Relaxed structures: GaN

The amount of C in strained GaN was varied, by putting it in place of one N atom in cells of 32, 16 and 8 atoms. In each cell the atoms and the lattice normal to the strained plane relaxed.

GaN (Cmc21), under -1.5% of biaxial strain in the (11-20) plane, relaxed in PBEsol (Quantum ESPRESSO):
{"group": "Cmc2_1", "cell": {"a": 3.216, "b": 5.43, "c": 5.108}, "sites": [["Ga", "4a", 0, 0.3326, 0.0019], ["N", "4a", 0, 0.3306, 0.6231]]}

C substituting for N in GaN (Cmc21), under -1.5% of biaxial strain in the (11-20) plane, 6.25% C, relaxed in PBEsol (Quantum ESPRESSO):
32
Lattice="-5.1079 5.43 0 -5.1079 -5.43 0 5.1079 0 6.4645" pbc="T T T"
Ga -5.104 -1.801 0
N -4.481 1.804 0
Ga -2.544 1.795 0.005
Ga -5.085 3.635 0.006
Ga -7.63 -0.91 1.616
C -4.488 -0.932 1.616
Ga -2.551 -0.912 1.616
N -7.056 0.942 1.616
Ga -5.107 0.905 1.616
N -1.901 0.927 1.616
Ga 0.03 0.922 1.616
N -4.466 4.515 1.616
Ga -2.549 -3.614 3.238
Ga -5.104 -1.801 3.232
N -1.903 -1.794 3.239
Ga 0.023 -1.796 3.226
N -4.481 1.804 3.232
Ga -2.544 1.795 3.227
N -1.946 3.629 3.246
N 0.624 1.781 3.253
N -1.93 -4.512 4.848
Ga -2.548 -0.915 4.84
N 0.625 -0.925 4.838
Ga -5.101 0.905 4.834
N -1.93 0.918 4.849
N -4.483 -0.925 4.859
Ga 2.56 -0.915 4.856
Ga 0.007 0.905 4.862
N 0.624 -3.649 6.444
N -1.946 -1.801 6.451
N 3.205 -1.794 6.458
Ga -2.549 1.816 6.458

C substituting for N in GaN (Cmc21), under -1.5% of biaxial strain in the (11-20) plane, 12.5% C, relaxed in PBEsol (Quantum ESPRESSO):
16
Lattice="5.1079 0 -3.2445 5.1079 0 3.2445 0 -5.43 -3.2445" pbc="T T T"
Ga 5.139 -4.516 -4.867
Ga 2.561 -3.625 -3.255
N 5.732 -3.641 -3.234
Ga 7.669 -3.625 -3.234
Ga 5.121 -1.796 -3.241
N 3.151 -4.494 -1.622
Ga 5.092 -4.52 -1.622
N 8.313 -4.501 -1.622
Ga 2.567 -0.909 -1.622
N 5.742 -0.928 -1.622
Ga 7.684 -0.918 -1.622
N 5.732 -3.641 -0.01
N 3.185 -1.799 -0.003
Ga 5.121 -1.796 -0.003
N 8.292 -1.799 0.003
C 5.734 -0.93 1.622

C substituting for N in GaN (Cmc21), under -1.5% of biaxial strain in the (11-20) plane, 25% C, relaxed in PBEsol (Quantum ESPRESSO):
8
Lattice="0 0 3.2435 0 -5.43 0 5.1079 -2.715 -1.6218" pbc="T T T"
Ga 5.078 -7.248 0
C 0.63 -3.649 0
Ga 2.572 -3.638 0
Ga 0.032 -1.799 0
N 3.152 -1.792 0
Ga 2.57 -6.325 1.622
N 3.212 -4.499 1.622
N 0.632 -0.916 1.622
